Relaxed structures: ZrMoS4

A uniaxial stress strained ZrMoS4 along [100]. Positive strain is tensile. Indices refer to the conventional cell of the ordered crystal (Pmmn). On the hexagonal axes of the simpler crystal in which Zr and Mo aren't told apart, [100] is of the type <11-20>. The atoms and the rest of the lattice relaxed, so that the only stress is the imposed one.

ZrMoS4 (Pmmn), relaxed in r2SCAN+D3(BJ) (our DFT code):
{"group": "Pmmn", "origin": 2, "cell": {"a": 3.339, "b": 12.099, "c": 5.91}, "sites": [["Mo", "2a", 0.25, 0.25, 0.5852], ["S", "4e", 0.25, 0.1192, 0.901], ["S", "4e", 0.25, 0.6246, 0.5649], ["Zr", "2b", 0.25, 0.75, 0.9244]]}

ZrMoS4 (Pmmn), relaxed in rVV10 (our DFT code):
{"group": "Pmmn", "origin": 2, "cell": {"a": 3.386, "b": 12.104, "c": 5.978}, "sites": [["Mo", "2a", 0.25, 0.25, 0.5848], ["S", "4e", 0.25, 0.1176, 0.9015], ["S", "4e", 0.25, 0.623, 0.566], ["Zr", "2b", 0.25, 0.75, 0.9246]]}

ZrMoS4 (Pmmn), relaxed in HSE06+D3(BJ) (our DFT code):
{"group": "Pmmn", "origin": 2, "cell": {"a": 3.283, "b": 11.699, "c": 5.832}, "sites": [["Mo", "2a", 0.25, 0.25, 0.5839], ["S", "4e", 0.25, 0.1155, 0.9004], ["S", "4e", 0.25, 0.6205, 0.5625], ["Zr", "2b", 0.25, 0.75, 0.9212]]}

ZrMoS4 (Pmmn), relaxed in optB88-vdW (SIESTA):
{"group": "Pmmn", "origin": 2, "cell": {"a": 3.366, "b": 12.057, "c": 5.934}, "sites": [["Mo", "2a", 0.25, 0.25, 0.5836], ["S", "4e", 0.25, 0.117, 0.9012], ["S", "4e", 0.25, 0.6221, 0.5673], ["Zr", "2b", 0.25, 0.75, 0.9253]]}

ZrMoS4 (Pmmn), +1.2% uniaxial strain along [100], relaxed in r2SCAN+D3(BJ) (our DFT code):
{"group": "Pmmn", "origin": 2, "cell": {"a": 3.379, "b": 12.053, "c": 5.887}, "sites": [["Mo", "2a", 0.25, 0.25, 0.5851], ["S", "4e", 0.25, 0.119, 0.9016], ["S", "4e", 0.25, 0.6247, 0.564], ["Zr", "2b", 0.25, 0.75, 0.9254]]}

ZrMoS4 (Pmmn), +1.2% uniaxial strain along [100], relaxed in rVV10 (our DFT code):
{"group": "Pmmn", "origin": 2, "cell": {"a": 3.426, "b": 12.067, "c": 5.955}, "sites": [["Mo", "2a", 0.25, 0.25, 0.5849], ["S", "4e", 0.25, 0.1176, 0.9025], ["S", "4e", 0.25, 0.623, 0.5647], ["Zr", "2b", 0.25, 0.75, 0.9249]]}

ZrMoS4 (Pmmn), +1.2% uniaxial strain along [100], relaxed in HSE06+D3(BJ) (our DFT code):
{"group": "Pmmn", "origin": 2, "cell": {"a": 3.323, "b": 11.668, "c": 5.813}, "sites": [["Mo", "2a", 0.25, 0.25, 0.5839], ["S", "4e", 0.25, 0.1157, 0.9016], ["S", "4e", 0.25, 0.6205, 0.5605], ["Zr", "2b", 0.25, 0.75, 0.9204]]}

ZrMoS4 (Pmmn), +2.4% uniaxial strain along [100], relaxed in r2SCAN+D3(BJ) (our DFT code):
{"group": "Pmmn", "origin": 2, "cell": {"a": 3.419, "b": 12.016, "c": 5.863}, "sites": [["Mo", "2a", 0.25, 0.25, 0.585], ["S", "4e", 0.25, 0.1189, 0.9025], ["S", "4e", 0.25, 0.6247, 0.5629], ["Zr", "2b", 0.25, 0.75, 0.9261]]}

ZrMoS4 (Pmmn), +2.4% uniaxial strain along [100], relaxed in rVV10 (our DFT code):
{"group": "Pmmn", "origin": 2, "cell": {"a": 3.467, "b": 12.029, "c": 5.929}, "sites": [["Mo", "2a", 0.25, 0.25, 0.5849], ["S", "4e", 0.25, 0.1175, 0.9033], ["S", "4e", 0.25, 0.6232, 0.5637], ["Zr", "2b", 0.25, 0.75, 0.9259]]}

ZrMoS4 (Pmmn), +2.4% uniaxial strain along [100], relaxed in HSE06+D3(BJ) (our DFT code):
{"group": "Pmmn", "origin": 2, "cell": {"a": 3.362, "b": 11.631, "c": 5.792}, "sites": [["Mo", "2a", 0.25, 0.25, 0.5839], ["S", "4e", 0.25, 0.1159, 0.9027], ["S", "4e", 0.25, 0.6205, 0.5585], ["Zr", "2b", 0.25, 0.75, 0.9196]]}

ZrMoS4 (Pmmn), +3.6% uniaxial strain along [100], relaxed in r2SCAN+D3(BJ) (our DFT code):
{"group": "Pmmn", "origin": 2, "cell": {"a": 3.459, "b": 11.982, "c": 5.837}, "sites": [["Mo", "2a", 0.25, 0.25, 0.5855], ["S", "4e", 0.25, 0.1188, 0.9037], ["S", "4e", 0.25, 0.6249, 0.5615], ["Zr", "2b", 0.25, 0.75, 0.9265]]}

ZrMoS4 (Pmmn), +3.6% uniaxial strain along [100], relaxed in rVV10 (our DFT code):
{"group": "Pmmn", "origin": 2, "cell": {"a": 3.508, "b": 11.998, "c": 5.905}, "sites": [["Mo", "2a", 0.25, 0.25, 0.5845], ["S", "4e", 0.25, 0.1176, 0.904], ["S", "4e", 0.25, 0.6232, 0.5626], ["Zr", "2b", 0.25, 0.75, 0.926]]}

ZrMoS4 (Pmmn), +3.6% uniaxial strain along [100], relaxed in HSE06+D3(BJ) (our DFT code):
{"group": "Pmmn", "origin": 2, "cell": {"a": 3.402, "b": 11.602, "c": 5.768}, "sites": [["Mo", "2a", 0.25, 0.25, 0.5842], ["S", "4e", 0.25, 0.116, 0.9042], ["S", "4e", 0.25, 0.6204, 0.5562], ["Zr", "2b", 0.25, 0.75, 0.9187]]}

ZrMoS4 (Pmmn), +3.6% uniaxial strain along [100], relaxed in optB88-vdW (SIESTA):
{"group": "Pmmn", "origin": 2, "cell": {"a": 3.487, "b": 11.955, "c": 5.86}, "sites": [["Mo", "2a", 0.25, 0.25, 0.5837], ["S", "4e", 0.25, 0.117, 0.9044], ["S", "4e", 0.25, 0.6223, 0.5631], ["Zr", "2b", 0.25, 0.75, 0.9261]]}

ZrMoS4 (Pmmn), +3.6% uniaxial strain along [100], other dimensions held, relaxed in r2SCAN+D3(BJ) (our DFT code):
{"group": "Pmmn", "origin": 2, "cell": {"a": 3.459, "b": 12.089, "c": 5.911}, "sites": [["Mo", "2a", 0.25, 0.25, 0.5865], ["S", "4e", 0.25, 0.1206, 0.9039], ["S", "4e", 0.25, 0.6261, 0.5604], ["Zr", "2b", 0.25, 0.75, 0.9239]]}

ZrMoS4 (Pmmn), +3.6% uniaxial strain along [100], other dimensions held, relaxed in rVV10 (our DFT code):
{"group": "Pmmn", "origin": 2, "cell": {"a": 3.508, "b": 12.106, "c": 5.978}, "sites": [["Mo", "2a", 0.25, 0.25, 0.5865], ["S", "4e", 0.25, 0.1192, 0.9049], ["S", "4e", 0.25, 0.6245, 0.5612], ["Zr", "2b", 0.25, 0.75, 0.9235]]}

ZrMoS4 (Pmmn), +3.6% uniaxial strain along [100], other dimensions held, relaxed in HSE06+D3(BJ) (our DFT code):
{"group": "Pmmn", "origin": 2, "cell": {"a": 3.402, "b": 11.698, "c": 5.832}, "sites": [["Mo", "2a", 0.25, 0.25, 0.5843], ["S", "4e", 0.25, 0.1176, 0.9031], ["S", "4e", 0.25, 0.6217, 0.5568], ["Zr", "2b", 0.25, 0.75, 0.9182]]}
